Crystal record: Ge3SnSi2N8 (R-3m)

Ge3SnSi2N8 was derived from Ge3Si3N8 (R-3m; itself made from Ge3N4 by substitution) by replacing 33.3% of the Si by Sn in an ordered pattern.

We optimised the atoms and lattice with plane-wave PBE in our DFT code, keeping the symmetry. We then ran the hybrid HSE03 (VASP) on the result. For comparison we relaxed it with the machine-learned potential PET-OMAD-S.

Computing times, on virtual CPUs of a shared Intel Xeon (Granite Rapids) server
Method | k-points | One run
PBE (our DFT code) | 6×6×6 | 43 s on 1 CPU
r2SCAN (our DFT code) | 6×6×6 | 23 s on 1 CPU
HSE03 (VASP) | 3×3×3 | not given
PET-OMAD-S | n/a | under 1 s on 1 CPU
One run is the wall time to compute the 14-atom cell from scratch, at fixed geometry with those k-points, plus any analysis of its bands, orbitals and charges, which differs between methods.

The crystal is trigonal (R-3m). Its primitive cell in POSCAR format:
Ge3SnSi2N8
1.0
2.9237 1.688 4.809
-2.9237 1.688 4.809
0 -3.376 4.809
N Sn Si Ge
8 1 2 3
Direct
0.7448 0.2446 0.2446
0.7473 0.7473 0.7473
0.7554 0.7554 0.2552
0.7554 0.2552 0.7554
0.2446 0.2446 0.7448
0.2446 0.7448 0.2446
0.2552 0.7554 0.7554
0.2527 0.2527 0.2527
0.5 0.5 0.5
0.8782 0.8782 0.8782
0.1218 0.1218 0.1218
0.5 0.5 0
0.5 0 0.5
0 0.5 0.5

Property | Method and value
Band gap (eV) | PBE gives 1.27, HSE03 gives 2.23
Formation energy (eV/atom) | PBE gives −0.061, PET-OMAD-S gives −0.314
Volume per atom (Å³) | PBE gives 10.17, PET-OMAD-S gives 9.91
Bulk modulus (GPa) | PBE gives 226, PET-OMAD-S gives 240

In PBE the gap is direct; the valence edge is mainly N p.

At 0 K, PBE finds no imaginary vibration at the zone centre. Its PBE energy of mixing from Ge3Si3N8 and Ge3Sn3N8 in the R-3m structure is +84 meV/atom.